Relaxed structures: Li20Ga4SeS15

A second Se atom was put on S sites at different distances from the first, in Se-doped Li5GaS4. All runs used one cell of 40 atoms, in which the atoms and the lattice relaxed.

Li20Ga4SeS15 (Cm), relaxed in HSE06:
{"group": "Cm", "cell": {"a": 12.525, "b": 15.655, "c": 9.246, "beta": 131.92}, "sites": [["Ga", "2a", 0.3531, 0, 0.8277], ["Ga", "2a", 0.3565, 0.5, 0.8309], ["Ga", "4b", 0.3966, 0.2497, 0.1708], ["Li", "2a", 0.3813, 0, 0.167], ["Li", "2a", 0.3844, 0, 0.5248], ["Li", "2a", 0.3878, 0.5, 0.178], ["Li", "2a", 0.4022, 0.5, 0.5475], ["Li", "4b", 0.1139, 0.1194, 0.3332], ["Li", "4b", 0.1154, 0.3821, 0.3345], ["Li", "4b", 0.1264, 0.125, 0.9989], ["Li", "4b", 0.1265, 0.3732, 0.0048], ["Li", "4b", 0.1352, 0.3652, 0.6626], ["Li", "4b", 0.1354, 0.1316, 0.6664], ["Li", "4b", 0.3495, 0.2494, 0.455], ["Li", "4b", 0.3702, 0.2497, 0.833], ["S", "2a", 0.068, 0.5, 0.1369], ["S", "2a", 0.0726, 0, 0.1407], ["S", "2a", 0.1692, 0, 0.8275], ["S", "4b", 0.0811, 0.2504, 0.1727], ["S", "4b", 0.1808, 0.2493, 0.8633], ["S", "4b", 0.3351, 0.1182, 0.6673], ["S", "4b", 0.3393, 0.3819, 0.6702], ["S", "4b", 0.4126, 0.1321, 0.3304], ["S", "4b", 0.4129, 0.3671, 0.332], ["Se", "2a", 0.1634, 0.5, 0.8289]]}

Li20Ga4SeS15 (Cm), relaxed in PBEsol:
{"group": "Cm", "cell": {"a": 12.362, "b": 15.61, "c": 9.169, "beta": 131.95}, "sites": [["Ga", "2a", 0.3927, 0, 0.169], ["Ga", "2a", 0.3957, 0.5, 0.1715], ["Ga", "4b", 0.3546, 0.2502, 0.83], ["Li", "2a", 0.3546, 0, 0.4665], ["Li", "2a", 0.3622, 0, 0.8228], ["Li", "2a", 0.3681, 0.5, 0.833], ["Li", "2a", 0.372, 0.5, 0.4884], ["Li", "4b", 0.1144, 0.3658, 0.3376], ["Li", "4b", 0.1146, 0.131, 0.3335], ["Li", "4b", 0.1237, 0.125, 0.0004], ["Li", "4b", 0.1243, 0.3727, 0.9955], ["Li", "4b", 0.1345, 0.3813, 0.6655], ["Li", "4b", 0.1362, 0.12, 0.6665], ["Li", "4b", 0.3804, 0.2502, 0.1668], ["Li", "4b", 0.3935, 0.2507, 0.5311], ["S", "2a", 0.0826, 0, 0.1733], ["S", "2a", 0.1734, 0, 0.8556], ["S", "2a", 0.1775, 0.5, 0.8592], ["S", "4b", 0.0735, 0.2494, 0.1407], ["S", "4b", 0.167, 0.2502, 0.8264], ["S", "4b", 0.3392, 0.1324, 0.6684], ["S", "4b", 0.3393, 0.3683, 0.6701], ["S", "4b", 0.4085, 0.1186, 0.3295], ["S", "4b", 0.4125, 0.3813, 0.3319], ["Se", "2a", 0.0891, 0.5, 0.1728]]}

Li20Ga4SeS15 (Cm), relaxed in r2SCAN:
{"group": "Cm", "cell": {"a": 12.551, "b": 15.69, "c": 9.26, "beta": 132.08}, "sites": [["Ga", "2a", 0.3534, 0, 0.8279], ["Ga", "2a", 0.3569, 0.5, 0.8307], ["Ga", "4b", 0.3963, 0.2498, 0.1707], ["Li", "2a", 0.3817, 0, 0.1668], ["Li", "2a", 0.3826, 0, 0.5205], ["Li", "2a", 0.3881, 0.5, 0.1773], ["Li", "2a", 0.3998, 0.5, 0.5419], ["Li", "4b", 0.1135, 0.1196, 0.3333], ["Li", "4b", 0.1148, 0.3818, 0.3343], ["Li", "4b", 0.126, 0.3732, 0.0041], ["Li", "4b", 0.1263, 0.1251, 0.9992], ["Li", "4b", 0.1358, 0.3655, 0.6627], ["Li", "4b", 0.1359, 0.1314, 0.6666], ["Li", "4b", 0.3519, 0.2495, 0.4603], ["Li", "4b", 0.3695, 0.2497, 0.8334], ["S", "2a", 0.0686, 0.5, 0.1377], ["S", "2a", 0.0732, 0, 0.1414], ["S", "2a", 0.1693, 0, 0.8266], ["S", "4b", 0.0809, 0.2503, 0.1735], ["S", "4b", 0.1802, 0.2493, 0.8625], ["S", "4b", 0.3357, 0.1181, 0.6682], ["S", "4b", 0.3398, 0.382, 0.6707], ["S", "4b", 0.4121, 0.1323, 0.3298], ["S", "4b", 0.4126, 0.3671, 0.3315], ["Se", "2a", 0.1637, 0.5, 0.8278]]}

Li10Ga2SeS7 (Cm), close pair, relaxed in HSE06:
{"group": "Cm", "cell": {"a": 12.564, "b": 15.754, "c": 9.295, "beta": 132.18}, "sites": [["Ga", "2a", 0.3502, 0, 0.8231], ["Ga", "2a", 0.357, 0.5, 0.8323], ["Ga", "4b", 0.3967, 0.2497, 0.1696], ["Li", "2a", 0.3792, 0, 0.1678], ["Li", "2a", 0.3828, 0, 0.5256], ["Li", "2a", 0.3856, 0.5, 0.1783], ["Li", "2a", 0.3986, 0.5, 0.5475], ["Li", "4b", 0.1127, 0.1194, 0.3317], ["Li", "4b", 0.1176, 0.3776, 0.3424], ["Li", "4b", 0.1241, 0.1257, 0.9978], ["Li", "4b", 0.1282, 0.3699, 0.0025], ["Li", "4b", 0.1344, 0.1314, 0.6652], ["Li", "4b", 0.1357, 0.3654, 0.6641], ["Li", "4b", 0.3497, 0.2487, 0.4513], ["Li", "4b", 0.3695, 0.249, 0.8324], ["S", "2a", 0.0734, 0, 0.1424], ["S", "2a", 0.1681, 0, 0.8251], ["S", "4b", 0.0811, 0.2497, 0.1724], ["S", "4b", 0.1804, 0.2489, 0.8617], ["S", "4b", 0.3339, 0.1181, 0.6658], ["S", "4b", 0.3417, 0.3818, 0.6751], ["S", "4b", 0.4128, 0.133, 0.3298], ["S", "4b", 0.4128, 0.3661, 0.3301], ["Se", "2a", 0.0791, 0.5, 0.1466], ["Se", "2a", 0.1633, 0.5, 0.8273]]}

Li10Ga2SeS7 (Cm), close pair, relaxed in PBEsol:
{"group": "Cm", "cell": {"a": 12.399, "b": 15.693, "c": 9.208, "beta": 132.1}, "sites": [["Ga", "2a", 0.3513, 0, 0.8235], ["Ga", "2a", 0.3574, 0.5, 0.8316], ["Ga", "4b", 0.3956, 0.2498, 0.1694], ["Li", "2a", 0.3772, 0, 0.5122], ["Li", "2a", 0.3797, 0, 0.1677], ["Li", "2a", 0.3855, 0.5, 0.1774], ["Li", "2a", 0.3937, 0.5, 0.5353], ["Li", "4b", 0.1127, 0.1199, 0.3318], ["Li", "4b", 0.1172, 0.3771, 0.3419], ["Li", "4b", 0.125, 0.1256, 0.9994], ["Li", "4b", 0.1265, 0.3692, 0.0014], ["Li", "4b", 0.1347, 0.1309, 0.6654], ["Li", "4b", 0.136, 0.3659, 0.6638], ["Li", "4b", 0.3561, 0.249, 0.4657], ["Li", "4b", 0.369, 0.2492, 0.8326], ["S", "2a", 0.0767, 0, 0.1449], ["S", "2a", 0.1666, 0, 0.8247], ["S", "4b", 0.0829, 0.2496, 0.173], ["S", "4b", 0.1767, 0.249, 0.8585], ["S", "4b", 0.3363, 0.1187, 0.6662], ["S", "4b", 0.3435, 0.3812, 0.6744], ["S", "4b", 0.4108, 0.1326, 0.3297], ["S", "4b", 0.4111, 0.3667, 0.3303], ["Se", "2a", 0.0829, 0.5, 0.1496], ["Se", "2a", 0.1609, 0.5, 0.8259]]}

Li10Ga2SeS7 (Cm), close pair, relaxed in r2SCAN:
{"group": "Cm", "cell": {"a": 12.59, "b": 15.782, "c": 9.306, "beta": 132.29}, "sites": [["Ga", "2a", 0.3927, 0, 0.1682], ["Ga", "2a", 0.3996, 0.5, 0.1769], ["Ga", "4b", 0.3536, 0.2502, 0.8302], ["Li", "2a", 0.3534, 0, 0.4579], ["Li", "2a", 0.3638, 0, 0.8225], ["Li", "2a", 0.3686, 0.5, 0.4787], ["Li", "2a", 0.3704, 0.5, 0.8326], ["Li", "4b", 0.1138, 0.3656, 0.3359], ["Li", "4b", 0.115, 0.1313, 0.3346], ["Li", "4b", 0.1225, 0.37, 0.9981], ["Li", "4b", 0.1255, 0.1258, 0.0015], ["Li", "4b", 0.1332, 0.3775, 0.6581], ["Li", "4b", 0.1376, 0.1195, 0.6682], ["Li", "4b", 0.381, 0.2509, 0.1673], ["Li", "4b", 0.3981, 0.2511, 0.5431], ["S", "2a", 0.0817, 0, 0.1758], ["S", "2a", 0.1763, 0, 0.8574], ["S", "4b", 0.0699, 0.249, 0.1387], ["S", "4b", 0.1692, 0.2496, 0.8268], ["S", "4b", 0.3374, 0.1339, 0.6702], ["S", "4b", 0.3378, 0.3668, 0.6707], ["S", "4b", 0.408, 0.1182, 0.325], ["S", "4b", 0.4155, 0.382, 0.3335], ["Se", "2a", 0.0863, 0.5, 0.1737], ["Se", "2a", 0.1709, 0.5, 0.853]]}

Li10Ga2SeS7 (P-1), middle pair, relaxed in HSE06:
{"group": "P-1", "cell": {"a": 9.277, "b": 9.363, "c": 10.055, "alpha": 115.14, "beta": 114.59, "gamma": 95.09}, "sites": [["Ga", "2i", 0.0244, 0.8535, 0.7502], ["Ga", "2i", 0.4757, 0.6433, 0.2506], ["Li", "1b", 0, 0, 0.5], ["Li", "1h", 0.5, 0.5, 0.5], ["Li", "2i", 0.1004, 0.7661, 0.0129], ["Li", "2i", 0.1488, 0.6006, 0.2536], ["Li", "2i", 0.1607, 0.4936, 0.5107], ["Li", "2i", 0.209, 0.3874, 0.7497], ["Li", "2i", 0.2459, 0.251, 0.0024], ["Li", "2i", 0.2856, 0.1182, 0.2488], ["Li", "2i", 0.3378, 0.9999, 0.4801], ["Li", "2i", 0.3574, 0.8822, 0.7491], ["Li", "2i", 0.3934, 0.7307, 0.9835], ["S", "2i", 0.0502, 0.7173, 0.5148], ["S", "2i", 0.0694, 0.9311, 0.249], ["S", "2i", 0.1575, 0.3303, 0.249], ["S", "2i", 0.2148, 0.5444, 0.0173], ["S", "2i", 0.2833, 0.9525, 0.9844], ["S", "2i", 0.4297, 0.5721, 0.7482], ["S", "2i", 0.4507, 0.7788, 0.4864], ["Se", "2i", 0.3351, 0.1633, 0.75]]}

Li10Ga2SeS7 (P-1), middle pair, relaxed in PBEsol:
{"group": "P-1", "cell": {"a": 9.196, "b": 9.246, "c": 9.99, "alpha": 114.84, "beta": 114.52, "gamma": 95.35}, "sites": [["Ga", "2i", 0.025, 0.8547, 0.2502], ["Ga", "2i", 0.4746, 0.6423, 0.7502], ["Li", "1a", 0, 0, 0], ["Li", "1e", 0.5, 0.5, 0], ["Li", "2i", 0.0996, 0.7656, 0.5119], ["Li", "2i", 0.1403, 0.607, 0.7524], ["Li", "2i", 0.1602, 0.4932, 0.0097], ["Li", "2i", 0.21, 0.3873, 0.2496], ["Li", "2i", 0.2468, 0.2511, 0.5039], ["Li", "2i", 0.2851, 0.1178, 0.7493], ["Li", "2i", 0.3389, 0.0008, 0.9815], ["Li", "2i", 0.3657, 0.8767, 0.2505], ["Li", "2i", 0.3927, 0.7304, 0.4842], ["S", "2i", 0.0516, 0.7194, 0.0142], ["S", "2i", 0.0686, 0.9268, 0.7491], ["S", "2i", 0.1587, 0.3323, 0.7495], ["S", "2i", 0.2115, 0.5413, 0.5154], ["S", "2i", 0.2857, 0.9554, 0.486], ["S", "2i", 0.4306, 0.5762, 0.2487], ["S", "2i", 0.449, 0.7771, 0.9868], ["Se", "2i", 0.3346, 0.161, 0.2503]]}

Li10Ga2SeS7 (P-1), middle pair, relaxed in r2SCAN:
{"group": "P-1", "cell": {"a": 9.29, "b": 9.36, "c": 10.083, "alpha": 115.14, "beta": 114.73, "gamma": 94.91}, "sites": [["Ga", "2i", 0.0245, 0.8537, 0.7502], ["Ga", "2i", 0.475, 0.6429, 0.2504], ["Li", "1b", 0, 0, 0.5], ["Li", "1h", 0.5, 0.5, 0.5], ["Li", "2i", 0.1005, 0.7666, 0.0126], ["Li", "2i", 0.1449, 0.6026, 0.2525], ["Li", "2i", 0.1602, 0.4931, 0.5103], ["Li", "2i", 0.21, 0.3876, 0.7496], ["Li", "2i", 0.2464, 0.2505, 0.0024], ["Li", "2i", 0.285, 0.1179, 0.2491], ["Li", "2i", 0.3386, 0.0007, 0.4808], ["Li", "2i", 0.3605, 0.8807, 0.7496], ["Li", "2i", 0.393, 0.7303, 0.9839], ["S", "2i", 0.0502, 0.7181, 0.5153], ["S", "2i", 0.0695, 0.9306, 0.249], ["S", "2i", 0.1566, 0.3303, 0.2492], ["S", "2i", 0.2145, 0.5439, 0.0169], ["S", "2i", 0.2832, 0.9532, 0.9844], ["S", "2i", 0.4298, 0.5727, 0.7485], ["S", "2i", 0.4503, 0.778, 0.4857], ["Se", "2i", 0.3364, 0.1636, 0.7499]]}

Li10Ga2SeS7 (Pm), far pair, relaxed in HSE06:
{"group": "Pm", "cell": {"a": 6.29, "b": 7.87, "c": 6.872, "beta": 90.49}, "sites": [["Ga", "1a", 0.3733, 0, 0.8307], ["Ga", "1b", 0.6326, 0.5, 0.1688], ["Li", "1a", 0.6577, 0, 0.1675], ["Li", "1a", 0.9975, 0, 0.5452], ["Li", "1b", 0.3495, 0.5, 0.8211], ["Li", "1b", 0.991, 0.5, 0.4731], ["Li", "2c", 0.0019, 0.246, 0.997], ["Li", "2c", 0.3583, 0.2314, 0.3371], ["Li", "2c", 0.6449, 0.261, 0.666], ["S", "1a", 0.2488, 0, 0.1385], ["S", "1a", 0.7392, 0, 0.827], ["S", "1b", 0.7513, 0.5, 0.8569], ["S", "2c", 0.2452, 0.2333, 0.6698], ["S", "2c", 0.7547, 0.2641, 0.33], ["Se", "1b", 0.2488, 0.5, 0.1714]]}

Li10Ga2SeS7 (Pm), far pair, relaxed in PBEsol:
{"group": "Pm", "cell": {"a": 6.208, "b": 7.841, "c": 6.814, "beta": 90.29}, "sites": [["Ga", "1a", 0.3715, 0, 0.8312], ["Ga", "1b", 0.6343, 0.5, 0.1689], ["Li", "1a", 0.6563, 0, 0.1673], ["Li", "1a", 0.9967, 0, 0.5305], ["Li", "1b", 0.3507, 0.5, 0.822], ["Li", "1b", 0.9927, 0.5, 0.4871], ["Li", "2c", 0.3591, 0.2325, 0.3371], ["Li", "2c", 0.6448, 0.26, 0.6659], ["Li", "2c", 0, 0.245, 0.9963], ["S", "1a", 0.2442, 0, 0.142], ["S", "1a", 0.7422, 0, 0.8261], ["S", "1b", 0.7562, 0.5, 0.8538], ["S", "2c", 0.2417, 0.2343, 0.6699], ["S", "2c", 0.7592, 0.2629, 0.3299], ["Se", "1b", 0.2459, 0.5, 0.1729]]}

Li10Ga2SeS7 (Pm), far pair, relaxed in r2SCAN:
{"group": "Pm", "cell": {"a": 6.304, "b": 7.886, "c": 6.866, "beta": 90.39}, "sites": [["Ga", "1a", 0.3726, 0, 0.8307], ["Ga", "1b", 0.6332, 0.5, 0.1689], ["Li", "1a", 0.6562, 0, 0.1672], ["Li", "1a", 0.9968, 0, 0.5395], ["Li", "1b", 0.3506, 0.5, 0.8218], ["Li", "1b", 0.9922, 0.5, 0.4779], ["Li", "2c", 0.0014, 0.2459, 0.9972], ["Li", "2c", 0.3592, 0.2319, 0.337], ["Li", "2c", 0.6441, 0.2607, 0.666], ["S", "1a", 0.2486, 0, 0.1392], ["S", "1a", 0.738, 0, 0.8261], ["S", "1b", 0.7519, 0.5, 0.8564], ["S", "2c", 0.2449, 0.2331, 0.6703], ["S", "2c", 0.7553, 0.2642, 0.3295], ["Se", "1b", 0.2503, 0.5, 0.1724]]}
